Relaxed structures: ZrAs

Biaxial strain was applied to ZrAs in the (0001) plane. Positive strain is tensile. The atoms and the rest of the lattice relaxed, so that the only stress is the imposed one.

ZrAs (P63/mmc), relaxed in WC (GPAW):
{"group": "P6_3/mmc", "cell": {"a": 3.788, "c": 12.833}, "sites": [["As", "2a", 0, 0, 0], ["As", "2d", "1/3", "2/3", 0.75], ["Zr", "4f", "1/3", "2/3", 0.1165]]}

ZrAs (P63/mmc), relaxed in LDA (SIESTA):
{"group": "P6_3/mmc", "cell": {"a": 3.775, "c": 12.77}, "sites": [["As", "2a", 0, 0, 0], ["As", "2d", "1/3", "2/3", 0.75], ["Zr", "4f", "1/3", "2/3", 0.1166]]}

ZrAs (P63/mmc), -1% biaxial strain in the (0001) plane, relaxed in PBEsol (our DFT code):
{"group": "P6_3/mmc", "cell": {"a": 3.743, "c": 12.952}, "sites": [["As", "2a", 0, 0, 0], ["As", "2d", "1/3", "2/3", 0.75], ["Zr", "4f", "1/3", "2/3", 0.1167]]}

ZrAs (P63/mmc), -1% biaxial strain in the (0001) plane, relaxed in WC (GPAW):
{"group": "P6_3/mmc", "cell": {"a": 3.75, "c": 12.955}, "sites": [["As", "2a", 0, 0, 0], ["As", "2d", "1/3", "2/3", 0.75], ["Zr", "4f", "1/3", "2/3", 0.1168]]}

ZrAs (P63/mmc), -1% biaxial strain in the (0001) plane, relaxed in r2SCAN (our DFT code):
{"group": "P6_3/mmc", "cell": {"a": 3.792, "c": 13.01}, "sites": [["As", "2a", 0, 0, 0], ["As", "2d", "1/3", "2/3", 0.75], ["Zr", "4f", "1/3", "2/3", 0.1169]]}

ZrAs (P63/mmc), -1% biaxial strain in the (0001) plane, relaxed in LDA (SIESTA):
{"group": "P6_3/mmc", "cell": {"a": 3.737, "c": 12.894}, "sites": [["As", "2a", 0, 0, 0], ["As", "2d", "1/3", "2/3", 0.75], ["Zr", "4f", "1/3", "2/3", 0.1169]]}

ZrAs (P63/mmc), +1% biaxial strain in the (0001) plane, relaxed in PBEsol (our DFT code):
{"group": "P6_3/mmc", "cell": {"a": 3.819, "c": 12.712}, "sites": [["As", "2a", 0, 0, 0], ["As", "2d", "1/3", "2/3", 0.75], ["Zr", "4f", "1/3", "2/3", 0.1161]]}

ZrAs (P63/mmc), +1% biaxial strain in the (0001) plane, relaxed in WC (GPAW):
{"group": "P6_3/mmc", "cell": {"a": 3.826, "c": 12.714}, "sites": [["As", "2a", 0, 0, 0], ["As", "2d", "1/3", "2/3", 0.75], ["Zr", "4f", "1/3", "2/3", 0.1162]]}

ZrAs (P63/mmc), +1% biaxial strain in the (0001) plane, relaxed in r2SCAN (our DFT code):
{"group": "P6_3/mmc", "cell": {"a": 3.869, "c": 12.785}, "sites": [["As", "2a", 0, 0, 0], ["As", "2d", "1/3", "2/3", 0.75], ["Zr", "4f", "1/3", "2/3", 0.1165]]}

ZrAs (P63/mmc), +2% biaxial strain in the (0001) plane, relaxed in PBEsol (our DFT code):
{"group": "P6_3/mmc", "cell": {"a": 3.857, "c": 12.598}, "sites": [["As", "2a", 0, 0, 0], ["As", "2d", "1/3", "2/3", 0.75], ["Zr", "4f", "1/3", "2/3", 0.1159]]}

ZrAs (P63/mmc), +2% biaxial strain in the (0001) plane, relaxed in WC (GPAW):
{"group": "P6_3/mmc", "cell": {"a": 3.864, "c": 12.6}, "sites": [["As", "2a", 0, 0, 0], ["As", "2d", "1/3", "2/3", 0.75], ["Zr", "4f", "1/3", "2/3", 0.116]]}

ZrAs (P63/mmc), +2% biaxial strain in the (0001) plane, relaxed in r2SCAN (our DFT code):
{"group": "P6_3/mmc", "cell": {"a": 3.907, "c": 12.679}, "sites": [["As", "2a", 0, 0, 0], ["As", "2d", "1/3", "2/3", 0.75], ["Zr", "4f", "1/3", "2/3", 0.1163]]}

ZrAs (P63/mmc), +2% biaxial strain in the (0001) plane, other dimensions held, relaxed in PBEsol (our DFT code):
{"group": "P6_3/mmc", "cell": {"a": 3.857, "c": 12.83}, "sites": [["As", "2a", 0, 0, 0], ["As", "2d", "1/3", "2/3", 0.75], ["Zr", "4f", "1/3", "2/3", 0.116]]}

ZrAs (P63/mmc), +2% biaxial strain in the (0001) plane, other dimensions held, relaxed in WC (GPAW):
{"group": "P6_3/mmc", "cell": {"a": 3.864, "c": 12.833}, "sites": [["As", "2a", 0, 0, 0], ["As", "2d", "1/3", "2/3", 0.75], ["Zr", "4f", "1/3", "2/3", 0.1161]]}

ZrAs (P63/mmc), +2% biaxial strain in the (0001) plane, other dimensions held, relaxed in r2SCAN (our DFT code):
{"group": "P6_3/mmc", "cell": {"a": 3.907, "c": 12.897}, "sites": [["As", "2a", 0, 0, 0], ["As", "2d", "1/3", "2/3", 0.75], ["Zr", "4f", "1/3", "2/3", 0.1164]]}
